SnZr2CGe2 (I-4m2)

SnZr2CGe2 was modelled from SnSi2CGe2 (I-4m2; itself made from SiGe by substitution) by replacing Si by Zr.

Method
We optimised the atoms and lattice with plane-wave PBEsol in VASP, keeping the symmetry. For comparison we relaxed it with LAK (VASP).

Computing times, on virtual CPUs of a shared server
Method | k-points | One run
PBEsol (VASP) | 10×10×10 | 4.3 min on 1 CPU
LAK (VASP) | 10×10×10 | 5 min on 2 CPUs
One run is the wall time to compute the 6-atom cell from scratch, at fixed geometry with those k-points, plus any analysis of its bands, orbitals and charges, which differs between methods.

The density of states is a broadened average over interpolated bands, and can be 20% or more from the value at the Fermi level itself. In a related crystal, the density of states at E_F still moved on a denser k-mesh. The formation energy's elemental references include diamond-cubic C.

Structure
data_SnZr2CGe2
_symmetry_space_group_name_H-M 'I-4m2'
_symmetry_Int_Tables_number 119
_cell_length_a 3.973
_cell_length_b 3.973
_cell_length_c 17.676
_cell_angle_alpha 90
_cell_angle_beta 90
_cell_angle_gamma 90
loop_
_atom_site_label
_atom_site_fract_x
_atom_site_fract_y
_atom_site_fract_z
C1 0.5 0 0.25
Zr1 0 0 0.3005
Ge1 0 0.5 0.0959
Sn1 0 0 0

Properties
Property | Method and value
Formation energy (eV/atom) | PBEsol gives 0.029, LAK gives −0.014
Volume per atom (Å³) | PBEsol gives 23.25, LAK gives 24.77
Density of states at E_F (states/eV per atom) | PBEsol gives 0.43, LAK gives 0.38

It has no band gap in PBEsol, and the states at the Fermi level are mainly Zr d and Ge p. The machine-learned potential PET-OMat-S has no result, as it relaxes the crystal to another structure.

Stability
In PBEsol it is unstable against its elements.